Relaxed structures: CrN

Hydrostatic pressure was applied to CrN. The atoms and the lattice relaxed at each pressure.

CrN (I4/mmm), at 2.5 GPa, spin-polarized, relaxed in PBEsol (VASP):
{"group": "I4/mmm", "cell": {"a": 2.875, "c": 4.047}, "sites": [["Cr", "2a", 0, 0, 0], ["N", "2b", 0, 0, 0.5]]}

CrN (I4/mmm), at 5 GPa, spin-polarized, relaxed in PBEsol (VASP):
{"group": "I4/mmm", "cell": {"a": 2.867, "c": 4.035}, "sites": [["Cr", "2a", 0, 0, 0], ["N", "2b", 0, 0, 0.5]]}

CrN (I4/mmm), at 10 GPa, spin-polarized, relaxed in PBEsol (VASP):
{"group": "I4/mmm", "cell": {"a": 2.851, "c": 4.014}, "sites": [["Cr", "2a", 0, 0, 0], ["N", "2b", 0, 0, 0.5]]}
